Relaxed structures: Mg3Pd4Al2

In Mg3Pd4Al2, one Pd atom in 16 (8-fold site) was replaced by Ni, Ag or Cd. All runs used one cell of 36 atoms, in which the atoms and the lattice relaxed.

Mg3Pd4Al2 (P-3m1), relaxed in HSE06:
{"group": "P-3m1", "cell": {"a": 4.375, "c": 8.415}, "sites": [["Al", "2d", "1/3", "2/3", 0.7932], ["Mg", "1a", 0, 0, 0], ["Mg", "2d", "1/3", "2/3", 0.4247], ["Pd", "2c", 0, 0, 0.3212], ["Pd", "2d", "1/3", "2/3", 0.1076]]}

Mg3Pd4Al2 (P-3m1), relaxed in HSEsol:
{"group": "P-3m1", "cell": {"a": 4.34, "c": 8.342}, "sites": [["Al", "2d", "1/3", "2/3", 0.7933], ["Mg", "1a", 0, 0, 0], ["Mg", "2d", "1/3", "2/3", 0.4253], ["Pd", "2c", 0, 0, 0.3212], ["Pd", "2d", "1/3", "2/3", 0.1079]]}

Ni substituting for Pd (8-fold site) in Mg3Pd4Al2 (P-3m1), 1 in 16, relaxed in r2SCAN:
{"group": "P3m1", "cell": {"a": 8.716, "c": 8.357}, "sites": [["Al", "1a", 0, 0, 0.7996], ["Al", "1b", "1/3", "2/3", 0.2086], ["Al", "3d", 0.0004, 0.5002, 0.7918], ["Al", "3d", 0.3254, 0.1627, 0.2058], ["Mg", "1a", 0, 0, 0.4188], ["Mg", "1b", "1/3", "2/3", 0.5726], ["Mg", "1c", "2/3", "1/3", 0.9992], ["Mg", "3d", 0.1645, 0.329, 0.0023], ["Mg", "3d", 0.3304, 0.1652, 0.5735], ["Mg", "3d", 0.5012, 0.0024, 0.4263], ["Ni", "1a", 0, 0, 0.1069], ["Pd", "1b", "1/3", "2/3", 0.8939], ["Pd", "1c", "2/3", "1/3", 0.3184], ["Pd", "1c", "2/3", "1/3", 0.6757], ["Pd", "3d", 0, 0.5, 0.1077], ["Pd", "3d", 0.1666, 0.3333, 0.3225], ["Pd", "3d", 0.1671, 0.3342, 0.6799], ["Pd", "3d", 0.3329, 0.1664, 0.8922]]}

Ni substituting for Pd (8-fold site) in Mg3Pd4Al2 (P-3m1), 1 in 16, relaxed in PBEsol:
{"group": "P3m1", "cell": {"a": 8.686, "c": 8.335}, "sites": [["Al", "1a", 0, 0, 0.8], ["Al", "1b", "1/3", "2/3", 0.208], ["Al", "3d", 0.0004, 0.5002, 0.7925], ["Al", "3d", 0.3256, 0.1628, 0.205], ["Mg", "1a", 0, 0, 0.4188], ["Mg", "1b", "1/3", "2/3", 0.5717], ["Mg", "1c", "2/3", "1/3", 0.9989], ["Mg", "3d", 0.1645, 0.329, 0.0026], ["Mg", "3d", 0.3299, 0.1649, 0.5725], ["Mg", "3d", 0.5014, 0.0028, 0.4274], ["Ni", "1a", 0, 0, 0.1073], ["Pd", "1b", "1/3", "2/3", 0.8935], ["Pd", "1c", "2/3", "1/3", 0.3181], ["Pd", "1c", "2/3", "1/3", 0.6747], ["Pd", "3d", 0.167, 0.334, 0.3233], ["Pd", "3d", 0.1671, 0.3342, 0.6801], ["Pd", "3d", 0.3333, 0.1667, 0.8912], ["Pd", "3d", 0.5, 0.0001, 0.1084]]}

Ni substituting for Pd (8-fold site) in Mg3Pd4Al2 (P-3m1), 1 in 16, relaxed in HSE06:
{"group": "P3m1", "cell": {"a": 8.725, "c": 8.398}, "sites": [["Al", "1a", 0, 0, 0.8018], ["Al", "1b", "1/3", "2/3", 0.2072], ["Al", "3d", 0.0005, 0.5002, 0.793], ["Al", "3d", 0.3251, 0.1625, 0.2043], ["Mg", "1a", 0, 0, 0.4154], ["Mg", "1b", "1/3", "2/3", 0.5733], ["Mg", "1c", "2/3", "1/3", 0.999], ["Mg", "3d", 0.1644, 0.3288, 0.0027], ["Mg", "3d", 0.3293, 0.1646, 0.575], ["Mg", "3d", 0.5017, 0.0033, 0.4251], ["Ni", "1a", 0, 0, 0.1063], ["Pd", "1b", "1/3", "2/3", 0.8941], ["Pd", "1c", "2/3", "1/3", 0.317], ["Pd", "1c", "2/3", "1/3", 0.6753], ["Pd", "3d", 0.0001, 0.5, 0.1074], ["Pd", "3d", 0.1671, 0.3342, 0.3224], ["Pd", "3d", 0.1672, 0.3344, 0.6813], ["Pd", "3d", 0.3334, 0.1667, 0.8924]]}

Ag substituting for Pd (8-fold site) in Mg3Pd4Al2 (P-3m1), 1 in 16, relaxed in r2SCAN:
{"group": "P3m1", "cell": {"a": 8.764, "c": 8.388}, "sites": [["Ag", "1c", "2/3", "1/3", 0.89], ["Al", "1b", "1/3", "2/3", 0.7918], ["Al", "1c", "2/3", "1/3", 0.2145], ["Al", "3d", 0.1664, 0.3329, 0.2086], ["Al", "3d", 0.3251, 0.1625, 0.7894], ["Mg", "1a", 0, 0, 0.0004], ["Mg", "1b", "1/3", "2/3", 0.4249], ["Mg", "1c", "2/3", "1/3", 0.5694], ["Mg", "3d", 0.0029, 0.5014, 0.0019], ["Mg", "3d", 0.1675, 0.335, 0.5736], ["Mg", "3d", 0.332, 0.166, 0.4257], ["Pd", "1a", 0, 0, 0.3225], ["Pd", "1a", 0, 0, 0.6753], ["Pd", "1b", "1/3", "2/3", 0.1087], ["Pd", "3d", 0.0004, 0.5002, 0.6792], ["Pd", "3d", 0.1667, 0.3334, 0.8925], ["Pd", "3d", 0.3325, 0.1663, 0.1072], ["Pd", "3d", 0.5006, 0.0011, 0.3227]]}

Ag substituting for Pd (8-fold site) in Mg3Pd4Al2 (P-3m1), 1 in 16, relaxed in PBEsol:
{"group": "P3m1", "cell": {"a": 8.732, "c": 8.363}, "sites": [["Ag", "1a", 0, 0, 0.1111], ["Al", "1a", 0, 0, 0.7868], ["Al", "1b", "1/3", "2/3", 0.2075], ["Al", "3d", 0.3413, 0.1706, 0.2097], ["Al", "3d", 0.5002, 0.0004, 0.7921], ["Mg", "1a", 0, 0, 0.4315], ["Mg", "1b", "1/3", "2/3", 0.574], ["Mg", "1c", "2/3", "1/3", 0.9996], ["Mg", "3d", 0.0016, 0.5008, 0.4272], ["Mg", "3d", 0.1679, 0.3358, 0.9982], ["Mg", "3d", 0.3346, 0.1673, 0.5733], ["Pd", "1b", "1/3", "2/3", 0.8907], ["Pd", "1c", "2/3", "1/3", 0.3249], ["Pd", "1c", "2/3", "1/3", 0.677], ["Pd", "3d", 0.0002, 0.5001, 0.108], ["Pd", "3d", 0.1661, 0.3323, 0.6771], ["Pd", "3d", 0.1669, 0.3338, 0.3213], ["Pd", "3d", 0.3343, 0.1671, 0.892]]}

Ag substituting for Pd (8-fold site) in Mg3Pd4Al2 (P-3m1), 1 in 16, relaxed in HSE06:
{"group": "P3m1", "cell": {"a": 8.775, "c": 8.43}, "sites": [["Ag", "1a", 0, 0, 0.1103], ["Al", "1a", 0, 0, 0.786], ["Al", "1b", "1/3", "2/3", 0.2069], ["Al", "3d", 0.3425, 0.1713, 0.2096], ["Al", "3d", 0.5003, 0.0006, 0.7927], ["Mg", "1a", 0, 0, 0.4301], ["Mg", "1b", "1/3", "2/3", 0.5767], ["Mg", "1c", "2/3", "1/3", 0.9995], ["Mg", "3d", 0.0019, 0.501, 0.425], ["Mg", "3d", 0.1682, 0.3364, 0.9977], ["Mg", "3d", 0.335, 0.1675, 0.5758], ["Pd", "1b", "1/3", "2/3", 0.8913], ["Pd", "1c", "2/3", "1/3", 0.3245], ["Pd", "1c", "2/3", "1/3", 0.678], ["Pd", "3d", 0.0001, 0.5, 0.1073], ["Pd", "3d", 0.1659, 0.3318, 0.6777], ["Pd", "3d", 0.1671, 0.3341, 0.32], ["Pd", "3d", 0.3345, 0.1673, 0.8931]]}

Cd substituting for Pd (8-fold site) in Mg3Pd4Al2 (P-3m1), 1 in 16, relaxed in r2SCAN:
{"group": "P3m1", "cell": {"a": 8.785, "c": 8.408}, "sites": [["Al", "1b", "1/3", "2/3", 0.792], ["Al", "1c", "2/3", "1/3", 0.2173], ["Al", "3d", 0.1662, 0.3323, 0.2089], ["Al", "3d", 0.3181, 0.1591, 0.7875], ["Cd", "1c", "2/3", "1/3", 0.8857], ["Mg", "1a", 0, 0, 0.9998], ["Mg", "1b", "1/3", "2/3", 0.4234], ["Mg", "1c", "2/3", "1/3", 0.5603], ["Mg", "3d", 0.0072, 0.5036, 0.0052], ["Mg", "3d", 0.169, 0.3381, 0.5743], ["Mg", "3d", 0.329, 0.1645, 0.4249], ["Pd", "1a", 0, 0, 0.3203], ["Pd", "1a", 0, 0, 0.6709], ["Pd", "1b", "1/3", "2/3", 0.1105], ["Pd", "3d", 0.1668, 0.3336, 0.8927], ["Pd", "3d", 0.333, 0.1665, 0.1062], ["Pd", "3d", 0.501, 0.0019, 0.6818], ["Pd", "3d", 0.5011, 0.0022, 0.325]]}

Cd substituting for Pd (8-fold site) in Mg3Pd4Al2 (P-3m1), 1 in 16, relaxed in PBEsol:
{"group": "P3m1", "cell": {"a": 8.752, "c": 8.383}, "sites": [["Al", "1b", "1/3", "2/3", 0.7928], ["Al", "1c", "2/3", "1/3", 0.2158], ["Al", "3d", 0.1662, 0.3325, 0.2083], ["Al", "3d", 0.3181, 0.1591, 0.7886], ["Cd", "1c", "2/3", "1/3", 0.8839], ["Mg", "1a", 0, 0, 0.9998], ["Mg", "1b", "1/3", "2/3", 0.4244], ["Mg", "1c", "2/3", "1/3", 0.5591], ["Mg", "3d", 0.0064, 0.5032, 0.0048], ["Mg", "3d", 0.169, 0.338, 0.5735], ["Mg", "3d", 0.3289, 0.1645, 0.4262], ["Pd", "1a", 0, 0, 0.3208], ["Pd", "1a", 0, 0, 0.6705], ["Pd", "1b", "1/3", "2/3", 0.111], ["Pd", "3d", 0.1669, 0.3338, 0.8923], ["Pd", "3d", 0.3325, 0.1662, 0.1074], ["Pd", "3d", 0.5009, 0.0018, 0.6811], ["Pd", "3d", 0.5012, 0.0023, 0.3251]]}

Cd substituting for Pd (8-fold site) in Mg3Pd4Al2 (P-3m1), 1 in 16, relaxed in HSE06:
{"group": "P3m1", "cell": {"a": 8.797, "c": 8.451}, "sites": [["Al", "1a", 0, 0, 0.7833], ["Al", "1b", "1/3", "2/3", 0.2066], ["Al", "3d", 0.3498, 0.1749, 0.2114], ["Al", "3d", 0.5006, 0.0013, 0.7925], ["Cd", "1a", 0, 0, 0.1153], ["Mg", "1a", 0, 0, 0.4402], ["Mg", "1b", "1/3", "2/3", 0.5785], ["Mg", "1c", "2/3", "1/3", 0.9998], ["Mg", "3d", 0.0053, 0.5027, 0.4242], ["Mg", "3d", 0.1704, 0.3407, 0.9944], ["Mg", "3d", 0.3383, 0.1692, 0.5766], ["Pd", "1b", "1/3", "2/3", 0.8897], ["Pd", "1c", "2/3", "1/3", 0.329], ["Pd", "1c", "2/3", "1/3", 0.6801], ["Pd", "3d", 0.0002, 0.5001, 0.1071], ["Pd", "3d", 0.1653, 0.3306, 0.6751], ["Pd", "3d", 0.1657, 0.3314, 0.3171], ["Pd", "3d", 0.334, 0.167, 0.8941]]}

Cd substituting for Pd (8-fold site) in Mg3Pd4Al2 (P-3m1), 1 in 16, relaxed in HSEsol:
{"group": "P3m1", "cell": {"a": 8.725, "c": 8.378}, "sites": [["Al", "1b", "1/3", "2/3", 0.7934], ["Al", "1c", "2/3", "1/3", 0.2156], ["Al", "3d", 0.1661, 0.3322, 0.2075], ["Al", "3d", 0.3175, 0.1588, 0.7891], ["Cd", "1c", "2/3", "1/3", 0.8839], ["Mg", "1a", 0, 0, 0.0003], ["Mg", "1b", "1/3", "2/3", 0.4224], ["Mg", "1c", "2/3", "1/3", 0.5597], ["Mg", "3d", 0.0068, 0.5034, 0.0052], ["Mg", "3d", 0.1691, 0.3382, 0.5751], ["Mg", "3d", 0.3287, 0.1644, 0.4242], ["Pd", "1a", 0, 0, 0.3207], ["Pd", "1a", 0, 0, 0.6716], ["Pd", "1b", "1/3", "2/3", 0.1104], ["Pd", "3d", 0.1668, 0.3336, 0.8926], ["Pd", "3d", 0.3323, 0.1661, 0.1067], ["Pd", "3d", 0.5008, 0.0016, 0.6824], ["Pd", "3d", 0.5013, 0.0027, 0.3245]]}
